Relaxed structures: MgZnSe2

In MgZnSe2, every Zn atom was replaced by Cd or Pb. Each began in the structure of MgZnSe2, and the atoms and the lattice relaxed within its symmetry.

MgZnSe2 (R-3m), relaxed in PBEsol (Quantum ESPRESSO):
{"group": "R-3m", "cell": {"a": 3.793, "c": 18.586}, "sites": [["Mg", "3b", 0, 0, 0.5], ["Se", "6c", 0, 0, 0.2536], ["Zn", "3a", 0, 0, 0]]}

MgZnSe2 (R-3m), relaxed in PW91 (VASP):
{"group": "R-3m", "cell": {"a": 3.852, "c": 18.845}, "sites": [["Mg", "3b", 0, 0, 0.5], ["Se", "6c", 0, 0, 0.2527], ["Zn", "3a", 0, 0, 0]]}

MgZnSe2 (R-3m), relaxed in PBE (SIESTA):
{"group": "R-3m", "cell": {"a": 3.873, "c": 18.964}, "sites": [["Mg", "3b", 0, 0, 0.5], ["Se", "6c", 0, 0, 0.2528], ["Zn", "3a", 0, 0, 0]]}

MgCdSe2 (R-3m), relaxed in PBEsol (Quantum ESPRESSO):
{"group": "R-3m", "cell": {"a": 3.929, "c": 19.201}, "sites": [["Cd", "3a", 0, 0, 0], ["Mg", "3b", 0, 0, 0.5], ["Se", "6c", 0, 0, 0.2471]]}

MgCdSe2 (R-3m), relaxed in PW91 (VASP):
{"group": "R-3m", "cell": {"a": 3.985, "c": 19.504}, "sites": [["Cd", "3a", 0, 0, 0], ["Mg", "3b", 0, 0, 0.5], ["Se", "6c", 0, 0, 0.2463]]}

MgCdSe2 (R-3m), relaxed in PBE (SIESTA):
{"group": "R-3m", "cell": {"a": 3.998, "c": 19.527}, "sites": [["Cd", "3a", 0, 0, 0], ["Mg", "3b", 0, 0, 0.5], ["Se", "6c", 0, 0, 0.2468]]}

MgPbSe2 (R-3m), relaxed in PBEsol (Quantum ESPRESSO):
{"group": "R-3m", "cell": {"a": 4.073, "c": 20.304}, "sites": [["Mg", "3b", 0, 0, 0.5], ["Pb", "3a", 0, 0, 0], ["Se", "6c", 0, 0, 0.2388]]}

MgPbSe2 (R-3m), relaxed in PW91 (VASP):
{"group": "R-3m", "cell": {"a": 4.128, "c": 20.609}, "sites": [["Mg", "3b", 0, 0, 0.5], ["Pb", "3a", 0, 0, 0], ["Se", "6c", 0, 0, 0.2384]]}

MgPbSe2 (R-3m), relaxed in PBE (SIESTA):
{"group": "R-3m", "cell": {"a": 4.157, "c": 20.757}, "sites": [["Mg", "3b", 0, 0, 0.5], ["Pb", "3a", 0, 0, 0], ["Se", "6c", 0, 0, 0.2381]]}

MgCdSe2 (R-3m), held on the lattice of MgZnSe2, relaxed in PBEsol (Quantum ESPRESSO):
{"group": "R-3m", "cell": {"a": 3.793, "c": 18.588}, "sites": [["Cd", "3a", 0, 0, 0], ["Mg", "3b", 0, 0, 0.5], ["Se", "6c", 0, 0, 0.2463]]}

MgCdSe2 (R-3m), held on the lattice of MgZnSe2, relaxed in PW91 (VASP):
{"group": "R-3m", "cell": {"a": 3.851, "c": 18.846}, "sites": [["Cd", "3a", 0, 0, 0], ["Mg", "3b", 0, 0, 0.5], ["Se", "6c", 0, 0, 0.2457]]}

MgCdSe2 (R-3m), held on the lattice of MgZnSe2, relaxed in PBE (SIESTA):
{"group": "R-3m", "cell": {"a": 3.873, "c": 18.963}, "sites": [["Cd", "3a", 0, 0, 0], ["Mg", "3b", 0, 0, 0.5], ["Se", "6c", 0, 0, 0.2463]]}
